Crystal record: Bi6WO12 (R-3)

The starting structure is a calculated one from the Alexandria database (agm003687762).

Structure relaxed by HSE06 in the program VASP. Also run on that structure: LAK (VASP). Relaxed separately: r2SCAN (VASP) and the machine-learned potential PET-OMat-S.

Computing times, on virtual CPUs of a shared Intel Xeon server
Method | k-points | One run
HSE06 (VASP) | 2×2×2 | 5.9 min on 16 CPUs
r2SCAN (VASP) | 5×5×5 | 3.9 min on 6 CPUs
LAK (VASP) | 5×5×5 | 7.9 min on 2 CPUs
TASK (VASP) | 5×5×5 | 3.2 min on 6 CPUs
PET-OMat-S | n/a | under 1 s on 1 CPU
One run is the wall time to compute the 19-atom cell from scratch, at fixed geometry with those k-points, plus any analysis of its bands, orbitals and charges, which differs between methods. Semilocal runs correct the energies, forces and stresses of HSE06 (VASP) for a coarse k-mesh, and a single run's time leaves them out.

Spin-orbit coupling is left out of the properties listed below, though the crystal holds Bi and W. The HSE06 k-mesh is coarse, which can put its gap about 0.1 eV off.

Property | Method and value
Band gap (eV) | HSE06 gives 3.49, r2SCAN gives 2.65, LAK gives 2.87
Formation energy (eV/atom) | HSE06 gives −1.402, r2SCAN gives −1.566
Volume per atom (Å³) | HSE06 gives 15.59, r2SCAN gives 15.45, PET-OMat-S gives 15.78
Bulk modulus (GPa) | PET-OMat-S gives 74
Harmonic-mean electron mass (m_e) | r2SCAN gives 0.852
Harmonic-mean hole mass (m_e) | r2SCAN gives 1.05

In HSE06 the gap is indirect; the valence edge is mainly O p; the conduction edge is mainly W d.

At 0 K, PET-OMat-S finds no imaginary vibration at the zone centre.

Trigonal, R-3 (No. 148, hexagonal axes), with a = 10.478 Å, c = 9.347 Å
O 18f (0.1674, 0.0401, 0.117), 18f (0.1584, 0.1973, 0.386)
W 3a (0, 0, 0)
Bi 18f (0.1448, 0.4320, 0.006)

Bi has 3 O at 2.14 to 2.19 Å; W has 6 O at 1.92 Å.